Relaxed structures: YScO3

In YScO3, one Sc atom in 8 was replaced by Sr, Cd or Lu. All runs used one cell of 40 atoms, in which the atoms and the lattice relaxed.

Sr substituting for Sc in YScO3 (Pnma), 1 in 8, spin-polarized, relaxed in r2SCAN:
40
Lattice="-5.7134 -0.0094 -5.4521 5.7862 -0.0431 -5.5295 0.0228 -8.0902 -0.0394" pbc="T T T"
O 0.568 -2.2 -10.121
O -1.207 -7.085 -9.264
O -1.036 -4.348 -9.212
Y 0.323 -5.847 -8.23
Sc 2.884 -0.109 -8.192
Sc -2.898 -3.979 -8.118
Y -0.304 -2.236 -8.099
O 2.558 -6.255 -7.554
O -3.21 -5.937 -7.479
O 1.161 -3.742 -7.187
O 1.199 -0.788 -7.191
O 3.993 -0.979 -6.729
O -1.652 -0.488 -6.63
O 4.004 -3.85 -6.538
O -1.682 -3.416 -6.534
O -0.27 -6.095 -6.135
Y 2.53 -2.245 -5.678
Sc 0.108 -0.063 -5.57
Sr 5.727 -8.099 -5.492
Y -3.116 -1.845 -5.54
Y -2.444 -6.243 -5.405
Y 3.204 -5.869 -5.381
Sc -0.048 -4.071 -5.437
Sc -5.595 -3.948 -5.419
O 0.379 -2.067 -4.866
O -3.589 -7.872 -4.566
O 1.807 -7.428 -4.569
O -4.044 -4.89 -4.399
O 1.749 -4.495 -4.396
O -1.151 -4.846 -3.877
O -0.966 -7.793 -3.819
O 3.277 -1.919 -3.575
O -2.432 -2.268 -3.492
Y 0.445 -6.251 -3.018
Sc 2.969 -8.07 -2.908
Sc -2.794 -4.18 -2.846
Y -0.279 -1.833 -2.738
O 1.139 -0.311 -1.957
O 1.197 -3.203 -1.611
O -0.474 -5.784 -0.924

Sr substituting for Sc in YScO3 (Pnma), 1 in 8, spin-polarized, relaxed in PBEsol:
40
Lattice="-5.6917 0.0208 -5.4179 5.7483 -0.048 -5.4778 0.0476 -8.0431 -0.0205" pbc="T T T"
Sr 0.05 -8.037 -10.817
O 0.562 -2.188 -10.047
O -1.183 -7.018 -9.163
O -1.045 -4.314 -9.158
Y 0.326 -5.761 -8.148
Sc 2.861 -0.084 -8.12
Y -0.314 -2.207 -8.027
O 2.542 -6.189 -7.487
O -3.164 -5.891 -7.43
O 1.124 -3.709 -7.132
O 1.186 -0.774 -7.137
O 3.966 -0.9 -6.656
O -1.641 -0.51 -6.597
O 3.934 -3.717 -6.461
O -1.683 -3.415 -6.472
O -0.271 -6.051 -6.069
Y 2.517 -2.198 -5.624
Y -3.098 -1.857 -5.5
Sc 0.1 -0.044 -5.522
Y -2.427 -6.124 -5.36
Sc -0.025 -4.037 -5.37
Sc -5.601 -3.948 -5.437
Y 3.246 -5.833 -5.347
O 0.358 -2.045 -4.81
O -3.5 -7.815 -4.554
O 1.827 -7.389 -4.519
O -4.008 -4.812 -4.356
O 1.757 -4.472 -4.366
O -0.944 -7.74 -3.753
O -1.132 -4.784 -3.811
O 3.267 -1.922 -3.535
O -2.438 -2.206 -3.446
Sc 2.975 -8.025 -2.866
Y 0.44 -6.194 -2.911
Sc -2.773 -4.121 -2.779
Sc 2.811 -3.952 -2.665
Y -0.31 -1.845 -2.696
O 1.113 -0.328 -1.95
O 1.185 -3.211 -1.62
O -0.395 -5.833 -0.874

Sr substituting for Sc in YScO3 (Pnma), 1 in 8, spin-polarized, relaxed in HSE06:
40
Lattice="-5.6857 -0.0134 -5.4413 5.7685 -0.0441 -5.5295 0.0206 -8.1129 -0.0429" pbc="T T T"
Sr 0.017 -8.148 -10.93
O 0.584 -2.21 -10.103
O -1.199 -7.091 -9.272
O -1.028 -4.346 -9.196
Y 0.313 -5.845 -8.225
Sc 2.876 -0.11 -8.181
Sc -2.892 -3.987 -8.097
Y -0.291 -2.261 -8.091
O 2.543 -6.289 -7.546
O -3.2 -5.937 -7.463
O 1.161 -3.765 -7.176
O 1.21 -0.814 -7.181
O 3.992 -0.993 -6.736
O -1.637 -0.495 -6.629
O 3.981 -3.91 -6.519
O -1.668 -3.417 -6.53
O -0.274 -6.117 -6.137
Y 2.537 -2.265 -5.691
Sc 0.117 -0.068 -5.578
Y -3.086 -1.848 -5.517
Y -2.44 -6.272 -5.399
Y 3.179 -5.879 -5.373
Sc -0.05 -4.086 -5.428
Sc -5.57 -3.941 -5.403
O 0.395 -2.076 -4.869
O -3.568 -7.908 -4.561
O 1.794 -7.438 -4.565
O -4.036 -4.916 -4.385
O 1.732 -4.517 -4.38
O -1.155 -4.894 -3.888
O -0.956 -7.831 -3.826
O 3.272 -1.909 -3.588
O -2.393 -2.304 -3.49
Y 0.451 -6.285 -3.035
Sc 2.966 -8.093 -2.918
Sc -2.77 -4.209 -2.841
Y -0.257 -1.802 -2.752
O 1.137 -0.276 -1.958
O 1.191 -3.181 -1.602
O -0.48 -5.778 -0.929

Cd substituting for Sc in YScO3 (Pnma), 1 in 8, spin-polarized, relaxed in r2SCAN:
40
Lattice="-5.7467 0.0058 -5.4384 5.7253 0.0167 -5.4157 -0.0076 -7.9561 0.0167" pbc="T T T"
O 0.359 -2.053 -10.078
O -1.138 -4.501 -9.168
O -1.18 -7.335 -9.109
Y 0.356 -5.929 -8.236
Y -0.382 -1.986 -8
O -3.231 -5.953 -7.426
O 2.516 -5.942 -7.416
O 1.096 -3.432 -7.089
O 1.091 -0.53 -7.105
O -1.771 -3.425 -6.459
O 3.973 -3.392 -6.46
O -1.762 -0.524 -6.467
O 3.892 -0.535 -6.475
O -0.336 -5.951 -6.115
Y -3.243 -1.965 -5.538
Y 2.478 -1.984 -5.52
Sc -0.014 -3.967 -5.419
Sc -0.011 0.011 -5.427
Y 3.214 -5.969 -5.3
Y -2.507 -5.949 -5.318
O 0.307 -1.982 -4.723
O -3.921 -7.399 -4.363
O 1.733 -7.409 -4.37
O -4.002 -4.542 -4.378
O 1.742 -4.508 -4.379
O -1.12 -7.404 -3.733
O -1.125 -4.502 -3.749
O -2.545 -1.992 -3.422
O 3.202 -1.98 -3.411
Y 0.353 -5.948 -2.838
Sc -2.877 -3.975 -2.711
Sc 2.859 -3.97 -2.7
Sc -2.873 0.003 -2.719
Sc 2.863 0.008 -2.708
Y -0.385 -2.005 -2.601
O 1.109 -3.433 -1.669
O 1.151 -0.598 -1.728
O -0.388 -5.881 -0.759
Sc -0.004 -3.978 0.008
Cd 0 0 0

Cd substituting for Sc in YScO3 (Pnma), 1 in 8, spin-polarized, relaxed in PBEsol:
40
Lattice="-5.7166 0.0053 -5.4092 5.6995 0.0173 -5.391 -0.0084 -7.908 0.0168" pbc="T T T"
O 0.368 -2.041 -10.02
O -1.174 -7.284 -9.065
O -1.131 -4.475 -9.124
Y 0.359 -5.893 -8.199
Y -0.381 -1.973 -7.957
O -3.21 -5.92 -7.385
O 2.5 -5.903 -7.371
O 1.096 -3.403 -7.05
O 1.09 -0.532 -7.066
O -1.758 -3.398 -6.43
O 3.957 -3.367 -6.432
O -1.752 -0.519 -6.435
O 3.877 -0.541 -6.45
O -0.33 -5.914 -6.088
Y -3.227 -1.952 -5.514
Y 2.462 -1.971 -5.497
Sc -0.013 -3.943 -5.392
Sc -0.009 0.011 -5.4
Y -2.487 -5.915 -5.287
Y 3.201 -5.933 -5.269
O 0.305 -1.971 -4.695
O -3.983 -4.518 -4.352
O 1.733 -4.487 -4.354
O 1.726 -7.367 -4.348
O -3.902 -7.344 -4.334
O -1.115 -7.354 -3.717
O -1.121 -4.482 -3.733
O -2.525 -1.982 -3.412
O 3.184 -1.965 -3.399
Y 0.356 -5.912 -2.826
Sc -2.862 -3.951 -2.696
Sc 2.846 -3.945 -2.687
Sc -2.858 0.003 -2.705
Sc 2.85 0.009 -2.695
Y -0.385 -1.992 -2.585
O 1.106 -3.411 -1.659
O 1.148 -0.601 -1.719
O -0.394 -5.844 -0.763
Sc -0.004 -3.954 0.008
Cd 0 0 0

Cd substituting for Sc in YScO3 (Pnma), 1 in 8, spin-polarized, relaxed in HSE06:
40
Lattice="-5.7383 0.0198 -5.435 5.6909 0.0307 -5.3847 -0.0076 -7.9815 0.037" pbc="T T T"
O 0.354 -2.053 -10.021
O -1.177 -7.324 -9.102
O -1.161 -4.5 -9.133
Y 0.352 -5.905 -8.207
Y -0.382 -1.99 -7.974
O -3.232 -5.968 -7.405
O 2.482 -5.94 -7.367
O 1.076 -3.433 -7.054
O 1.079 -0.537 -7.068
O -1.781 -0.491 -6.455
O 3.875 -0.526 -6.45
O -1.775 -3.411 -6.442
O 3.943 -3.36 -6.43
O -0.346 -5.955 -6.087
Y -3.243 -1.963 -5.514
Y 2.459 -1.957 -5.49
Sc -0.027 -3.966 -5.391
Sc -0.024 0.025 -5.41
Y -2.514 -5.974 -5.293
Y 3.188 -5.968 -5.269
O 0.291 -1.976 -4.696
O -3.998 -4.571 -4.353
O -3.93 -7.405 -4.332
O 1.726 -7.44 -4.328
O 1.72 -4.52 -4.341
O -1.134 -7.394 -3.715
O -1.131 -4.498 -3.729
O -2.537 -1.991 -3.416
O 3.177 -1.963 -3.377
Y 0.327 -5.941 -2.809
Sc -2.873 -3.981 -2.699
Sc 2.842 -3.975 -2.674
Sc -2.869 0.01 -2.717
Sc 2.845 0.015 -2.692
Y -0.407 -2.026 -2.575
O 1.106 -3.431 -1.65
O 1.122 -0.607 -1.68
O -0.409 -5.878 -0.762
Sc -0.004 -3.991 0.019
Cd 0 0 0

Lu substituting for Sc in YScO3 (Pnma), 1 in 8, relaxed in r2SCAN:
40
Lattice="-5.733 0.0074 -5.4399 5.7307 -0.0153 -5.4375 0.0158 -7.9568 -0.0058" pbc="T T T"
O 0.365 -2.046 -10.129
O -1.125 -7.36 -9.152
O -1.11 -4.518 -9.2
Y 0.374 -5.944 -8.243
Y -0.359 -2.014 -8.028
O -3.201 -5.966 -7.446
O 2.547 -5.972 -7.446
O 1.114 -3.468 -7.121
O 1.103 -0.553 -7.12
O -1.741 -3.456 -6.487
O 3.976 -3.449 -6.478
O -1.753 -0.557 -6.476
O 3.936 -0.597 -6.505
O -0.309 -5.967 -6.129
Y -3.204 -2.023 -5.555
Y 2.5 -2.011 -5.551
Sc 0.007 -3.982 -5.442
Sc -0.001 -0.004 -5.439
Y -2.486 -5.954 -5.333
Y 3.217 -5.942 -5.328
O 0.322 -1.998 -4.754
O -3.922 -7.368 -4.379
O 1.766 -7.408 -4.407
O -3.962 -4.515 -4.405
O 1.754 -4.508 -4.396
O -1.089 -7.412 -3.763
O -1.1 -4.496 -3.762
O -2.534 -1.992 -3.437
O 3.215 -1.999 -3.437
Y 0.373 -5.951 -2.856
Sc -2.859 -3.975 -2.723
Sc 2.873 -3.986 -2.722
Sc -2.866 0.004 -2.72
Sc 2.865 -0.008 -2.719
Y -0.36 -2.021 -2.64
O 1.123 -3.447 -1.683
O 1.139 -0.605 -1.731
O -0.352 -5.919 -0.754
Sc 0.008 -3.978 -0.003
Lu 0 0 0

Lu substituting for Sc in YScO3 (Pnma), 1 in 8, relaxed in PBEsol:
40
Lattice="-5.7032 0.007 -5.4095 5.7011 -0.0158 -5.4072 0.0159 -7.9162 -0.0065" pbc="T T T"
O 0.367 -2.037 -10.066
O -1.105 -4.498 -9.151
O -1.123 -7.313 -9.105
Y 0.375 -5.912 -8.201
Y -0.36 -2.005 -7.978
O -3.186 -5.936 -7.4
O 2.533 -5.943 -7.4
O 1.11 -3.448 -7.08
O 1.101 -0.558 -7.077
O -1.73 -3.436 -6.453
O 3.919 -0.605 -6.473
O 3.957 -3.429 -6.445
O -1.74 -0.561 -6.444
O -0.308 -5.937 -6.099
Y -3.189 -2.014 -5.529
Y 2.484 -2.003 -5.524
Sc 0.007 -3.963 -5.412
Sc -0.001 -0.004 -5.408
Y -2.47 -5.922 -5.3
Y 3.203 -5.911 -5.294
O 0.322 -1.988 -4.724
O 1.754 -7.364 -4.379
O -3.943 -4.496 -4.379
O 1.744 -4.489 -4.37
O -3.906 -7.321 -4.35
O -1.087 -7.367 -3.746
O -1.096 -4.477 -3.743
O -2.519 -1.982 -3.423
O 3.2 -1.989 -3.423
Y 0.373 -5.92 -2.845
Sc -2.844 -3.955 -2.708
Sc 2.858 -3.966 -2.707
Sc -2.852 0.004 -2.705
Sc 2.851 -0.008 -2.704
Y -0.361 -2.013 -2.622
O 1.119 -3.427 -1.672
O 1.137 -0.612 -1.718
O -0.353 -5.888 -0.757
Sc 0.008 -3.958 -0.003
Lu 0 0 0

Lu substituting for Sc in YScO3 (Pnma), 1 in 8, relaxed in HSE06:
40
Lattice="-5.714 0.0078 -5.4322 5.7112 -0.0173 -5.4293 0.0174 -7.9701 -0.0069" pbc="T T T"
O 0.373 -2.054 -10.11
O -1.111 -4.53 -9.194
O -1.128 -7.36 -9.144
Y 0.366 -5.952 -8.235
Y -0.351 -2.02 -8.012
O -3.198 -5.976 -7.431
O 2.532 -5.983 -7.43
O 1.116 -3.47 -7.104
O 1.103 -0.564 -7.103
O -1.729 -3.457 -6.486
O 3.968 -3.451 -6.477
O -1.741 -0.567 -6.474
O 3.925 -0.611 -6.506
O -0.314 -5.977 -6.124
Y -3.185 -2.029 -5.552
Y 2.498 -2.018 -5.548
Sc 0.007 -3.99 -5.434
Sc -0.001 -0.005 -5.431
Y -2.483 -5.962 -5.32
Y 3.2 -5.951 -5.316
O 0.328 -2.003 -4.745
O -3.91 -7.369 -4.363
O 1.756 -7.412 -4.395
O -3.953 -4.529 -4.392
O 1.744 -4.522 -4.383
O -1.089 -7.416 -3.765
O -1.101 -4.51 -3.764
O -2.517 -1.997 -3.438
O 3.212 -2.003 -3.438
Y 0.366 -5.959 -2.857
Sc -2.848 -3.981 -2.72
Sc 2.864 -3.994 -2.718
Sc -2.857 0.004 -2.716
Sc 2.856 -0.009 -2.715
Y -0.352 -2.027 -2.634
O 1.125 -3.449 -1.675
O 1.143 -0.619 -1.725
O -0.358 -5.925 -0.758
Sc 0.009 -3.985 -0.003
Lu 0 0 0
